Relaxed structures: AuAl

In AuAl, every Al atom was replaced by In or Sn. Each began in the structure of AuAl, and the atoms and the lattice relaxed within its symmetry.

AuAl (P4/nmm), relaxed in OFR2 (VASP):
{"group": "P4/nmm", "origin": 2, "cell": {"a": 3.557, "c": 5.234}, "sites": [["Al", "2c", 0.25, 0.25, 0.3391], ["Au", "2c", 0.25, 0.25, 0.8289]]}

AuIn (P4/nmm), unstable to distortion according to a learned potential, relaxed in r2SCAN (VASP) (doubtful):
{"group": "P4/nmm", "origin": 2, "cell": {"a": 3.955, "c": 5.601}, "sites": [["Au", "2c", 0.25, 0.25, 0.8056], ["In", "2c", 0.25, 0.25, 0.3078]]}

AuIn (P4/nmm), unstable to distortion according to a learned potential, relaxed in PBEsol (VASP):
{"group": "P4/nmm", "origin": 2, "cell": {"a": 3.86, "c": 5.555}, "sites": [["Au", "2c", 0.25, 0.25, 0.8288], ["In", "2c", 0.25, 0.25, 0.3265]]}

AuIn (P4/nmm), unstable to distortion according to a learned potential, relaxed in WC (GPAW):
{"group": "P4/nmm", "origin": 2, "cell": {"a": 3.872, "c": 5.561}, "sites": [["Au", "2c", 0.25, 0.25, 0.8265], ["In", "2c", 0.25, 0.25, 0.3249]]}

AuIn (P4/nmm), unstable to distortion according to a learned potential, relaxed in OFR2 (VASP):
{"group": "P4/nmm", "origin": 2, "cell": {"a": 3.913, "c": 5.56}, "sites": [["Au", "2c", 0.25, 0.25, 0.8095], ["In", "2c", 0.25, 0.25, 0.3108]]}

AuSn (started in I4/mmm), unstable to distortion according to a learned potential, relaxed in PBEsol (VASP):
{"group": "Fm-3m", "cell": {"a": 5.645}, "sites": [["Au", "4a", 0, 0, 0], ["Sn", "4b", 0, 0, 0.5]]}

AuSn (I4/mmm), unstable to distortion according to a learned potential, relaxed in OFR2 (VASP):
{"group": "I4/mmm", "cell": {"a": 3.995, "c": 5.642}, "sites": [["Au", "2a", 0, 0, 0], ["Sn", "2b", 0, 0, 0.5]]}
